Relaxed structures: C4N5Se3

In C4N5Se3 at 4.5 GPa, every Se atom was replaced by O or Te. Each began in the structure of C4N5Se3, and the atoms and the lattice relaxed at 4.5 GPa within its symmetry.

C4N5Se3 (P-1), at 4.5 GPa, relaxed in rVV10:
{"group": "P-1", "cell": {"a": 4.014, "b": 8.322, "c": 9.768, "alpha": 71.16, "beta": 87.29, "gamma": 82.09}, "sites": [["C", "2i", 0.2121, 0.7853, 0.6652], ["C", "2i", 0.3238, 0.6643, 0.8013], ["C", "2i", 0.4011, 0.1373, 0.1518], ["C", "2i", 0.474, 0.9878, 0.7109], ["N", "2i", 0.0476, 0.5092, 0.323], ["N", "2i", 0.2102, 0.0829, 0.0723], ["N", "2i", 0.2798, 0.9461, 0.6207], ["N", "2i", 0.443, 0.8545, 0.3196], ["N", "2i", 0.4851, 0.2998, 0.108], ["Se", "2i", 0.03, 0.2994, 0.4531], ["Se", "2i", 0.1724, 0.447, 0.8463], ["Se", "2i", 0.1937, 0.8546, 0.1688]]}

C4N5O3 (P-1), at 4.5 GPa, relaxed in rVV10:
{"group": "P-1", "cell": {"a": 4.263, "b": 6.151, "c": 9.981, "alpha": 74.25, "beta": 89.26, "gamma": 70.62}, "sites": [["C", "2i", 0.0014, 0.3869, 0.3473], ["C", "2i", 0.0471, 0.4336, 0.2015], ["C", "2i", 0.4374, 0.2836, 0.8452], ["C", "2i", 0.4824, 0.3289, 0.6972], ["N", "2i", 0.1595, 0.4037, 0.8996], ["N", "2i", 0.2204, 0.8185, 0.3203], ["N", "2i", 0.2544, 0.4995, 0.5954], ["N", "2i", 0.2964, 0.8868, 0.0819], ["N", "2i", 0.4926, 0.8587, 0.6782], ["O", "2i", 0.0838, 0.9492, 0.1837], ["O", "2i", 0.2803, 0.2118, 0.4171], ["O", "2i", 0.359, 0.286, 0.189]]}

C4N5Te3 (P-1), at 4.5 GPa, relaxed in rVV10:
{"group": "P-1", "cell": {"a": 3.984, "b": 8.979, "c": 9.977, "alpha": 75.6, "beta": 89.63, "gamma": 82.1}, "sites": [["C", "2i", 0.2415, 0.8163, 0.6558], ["C", "2i", 0.3519, 0.1088, 0.1601], ["C", "2i", 0.3665, 0.7103, 0.7825], ["C", "2i", 0.4891, 0.9937, 0.2879], ["N", "2i", 0.0167, 0.5113, 0.6488], ["N", "2i", 0.1581, 0.0626, 0.0757], ["N", "2i", 0.3028, 0.9641, 0.6235], ["N", "2i", 0.4187, 0.8495, 0.3087], ["N", "2i", 0.4365, 0.2542, 0.1262], ["Te", "2i", 0.0086, 0.2816, 0.4843], ["Te", "2i", 0.1429, 0.8293, 0.1377], ["Te", "2i", 0.237, 0.4842, 0.8342]]}
